Tetragonal Re3P from first principles

Re3P was modelled from Mn3P (I-4) by replacing Mn by Re.

How was it computed?
Structure relaxed by PBEsol in a DFT program. Also run on that structure: the hybrid HSE06. Relaxed separately: the machine-learned potential SevenNet-l3i5.

Computing times, on virtual CPUs of a shared AMD EPYC server
Method | k-points | One run
PBEsol | 8×8×8 | 3.9 min on 1 CPU
r2SCAN | 8×8×8 | 1.9 min on 2 CPUs
HSE06 | 8×8×8 | 2 min on 16 CPUs
SevenNet-l3i5 | n/a | under 1 s on 1 CPU
One run is the wall time to compute the 16-atom cell from scratch, at fixed geometry with those k-points, plus any analysis of its bands, orbitals and charges, which differs between methods.

The formation energy's elemental references include orthorhombic P. HSE06 tends to make a metal's bands too wide and its moments too large, so a GGA is often nearer to measurement. The density of states is a broadened average over interpolated bands, and can be 20% or more from the value at the Fermi level itself.

What does the calculation predict?
Property | PBEsol | HSE06 | SevenNet-l3i5
Formation energy (eV/atom) | −0.095 | n/a | −0.144
Volume per atom (Å³) | 13.67 | n/a | 14.11
Bulk modulus (GPa) | n/a | n/a | 262
Density of states within 0.4 eV of E_F (states/eV per atom) | 0.67 | 0.53 | n/a
Highest phonon at Γ (cm⁻¹) | 426 | n/a | 423

It has no band gap in PBEsol, and the states at the Fermi level are mainly Re d. It has none in HSE06 either.

What is known of its stability?
At 0 K, PBEsol finds it unstable, with imaginary vibration at the zone centre (down to 30i cm⁻¹).

Where are the atoms?
The crystal is tetragonal (I-4). Its primitive cell in extended XYZ format, in Å:
16
Lattice="-2.3839 -6.7729 0 -2.3839 6.7729 0 2.3839 0 -6.7729" pbc="T T T"
P -1.194 1.202 -1.61
P -3.574 -1.61 -1.202
P 1.19 -1.202 -5.163
P -1.19 1.61 -5.571
Re -3.645 0.841 -1.164
Re -1.123 -1.164 -0.841
Re -1.261 -0.841 -5.609
Re 1.261 1.164 -5.932
Re 0.202 3.471 -4.728
Re -2.586 2.045 -3.471
Re -2.182 -3.471 -2.045
Re -0.202 -2.045 -3.302
Re 0.1 -3.113 -6.058
Re -0.1 0.715 -3.66
Re -2.284 3.113 -0.715
Re -2.483 -0.715 -3.113